Hexagonal AuAlSe2 from first principles

AuAlSe2 was modelled from AuAlO2 (P63/mmc) by replacing O by Se.

How was it computed?
We optimised the atoms and lattice with plane-wave PBE in VASP, keeping the symmetry. We then ran the hybrid HSE06@PBE (GPAW) and mBJ (VASP) on the result. For comparison we relaxed it with the machine-learned potential SevenNet-0.

Computing times, on virtual CPUs of a shared server
Method | k-points | One run
PBE (VASP) | 9×9×2 | not given
mBJ (VASP) | 9×9×2 | not given
HSE06@PBE (GPAW) | 5×5×1 | 72 s on 4 CPUs
SevenNet-0 | n/a | under 1 s on 1 CPU
One run is the wall time to compute the 8-atom cell from scratch, at fixed geometry with those k-points, plus any analysis of its bands, orbitals and charges, which differs between methods.

In PBE, the valence edge lies off the points of symmetry and was only roughly located, which at times puts the hole mass 10% or more off.

What does the calculation predict?
Band gap (eV): PBE gives 0.90, HSE06@PBE gives 1.83, mBJ gives 1.78
Formation energy (eV/atom): PBE gives −0.532, SevenNet-0 gives −0.561
Volume per atom (Å³): PBE gives 23.65, SevenNet-0 gives 24.03
Bulk modulus (GPa): PBE gives 60, SevenNet-0 gives 58
Harmonic-mean electron mass (m_e): PBE gives 0.143, mBJ gives 0.193
Harmonic-mean hole mass (m_e): PBE gives 0.52, mBJ gives 0.59
Shear modulus (GPa): PBE gives 22, SevenNet-0 gives 18
Debye temperature from elasticity (K): PBE gives 212, SevenNet-0 gives 192

In PBE the gap is indirect; the valence edge is mainly Se p. LDA in the program Quantum ESPRESSO disagrees on the volume per atom, giving 21.86 Å³.

What is known of its stability?
At 0 K, PBE finds no imaginary vibration at the zone centre, though local-orbital PBEsol+D3 in the program SIESTA finds almost no stiffness against one strain.

Where are the atoms?
{"space_group": "P63/mmc (No. 194)", "abc_angstrom": [3.802, 3.802, 15.113], "angles": [90, 90, 120], "sites": [["Se", "4f", 0.3333, 0.6667, 0.0889], ["Al", "2a", 0, 0, 0], ["Au", "2c", 0.3333, 0.6667, 0.25]]}

Al has 6 Se at 2.57 Å.